Monoclinic Sr2CdSn3 from first principles

This crystal was modelled from Sr2AgSn3 (Cm) by replacing Ag by Cd.

How was it computed?
We optimised the atoms and lattice with plane-wave PBEsol, keeping the symmetry. For comparison we relaxed it with the hybrid HSE06.

Computing times, on virtual CPUs of a shared AMD EPYC server
Method | k-points | One run
PBEsol | 9×9×7 | 2 min on 1 CPU
r2SCAN | 9×9×7 | 3.6 min on 1 CPU
HSE06 | 7×7×6 | 69 s on 8 CPUs
One run is the wall time to compute the 6-atom cell from scratch, at fixed geometry with those k-points, plus any analysis of its bands, orbitals and charges, which differs between methods.

The plasma energy is the unscreened one, from the bands' slopes on the Fermi surface, which was sampled on a fine grid of its own, and not on the k-mesh. It is not the plasmon's energy, which is shifted by transitions between bands. Among metals that have been measured, Drude fits to optical data mostly come within 10% of such values for simple and noble metals. They are up to about 40% lower for transition metals and their compounds, and lower still for strongly correlated ones. The mean over directions is a root mean square. The resistivity is only the part that phonons cause in a perfect, ordered crystal, by the Boltzmann equation with harmonic phonons and no thermal expansion. In tests, half of 74 compounds measured 1.1 to 2 times r2SCAN's value, or 1.2 to 2.1 times PBEsol's, in part from their defects. A quarter measured more, carbides often several times as much, and a few about a third less than was computed. The mean over directions is the inverse of the mean conductivity, and is near a polycrystal's value. HSE06 tends to make a metal's bands too wide and its moments too large, so a GGA is often nearer to measurement.

Where are the atoms?
data_Sr2CdSn3
_symmetry_space_group_name_H-M 'Cm'
_symmetry_Int_Tables_number 8
_cell_length_a 11.871
_cell_length_b 4.863
_cell_length_c 7.701
_cell_angle_alpha 90
_cell_angle_beta 128.28
_cell_angle_gamma 90
loop_
_atom_site_label
_atom_site_fract_x
_atom_site_fract_y
_atom_site_fract_z
Sr1 0.0161 0 0.0167
Sr2 0.9018 0 0.3974
Cd1 0.6174 0 0.7891
Sn1 0.6183 0 0.4052
Sn2 0.3101 0 0.6226
Sn3 0.2846 0 0.9855

What does the calculation predict?
Method | Formation energy (eV/atom) | Volume per atom (Å³) | Resistivity from phonons at 300 K (mean over directions), in μΩ cm | Drude plasma energy (mean over directions), in eV
PBEsol | −0.540 | 29.08 | 88.7 | 2.64
HSE06 | −0.497 | 30.44 | n/a | n/a

It has no band gap in PBEsol. It has none in HSE06 either.

What is known of its stability?
At 0 K, PBEsol finds no imaginary vibration in a supercell of 48 atoms.